Relaxed structures: Ni

In pure Ni, one Ni atom in 27 was replaced by Pd, Ag or Pt. All runs used one cell of 27 atoms, in which the atoms and the lattice relaxed.

Pt substituting for Ni in Ni (Fm-3m), 1 in 27, spin-polarized, relaxed in PBE (Quantum ESPRESSO):
{"group": "Fm-3m", "cell": {"a": 10.624}, "sites": [["Ni", "24e", 0, 0, 0.3339], ["Ni", "32f", 0.1666, 0.1666, 0.3334], ["Ni", "48h", 0, 0.1691, 0.1691], ["Pt", "4a", 0, 0, 0]]}
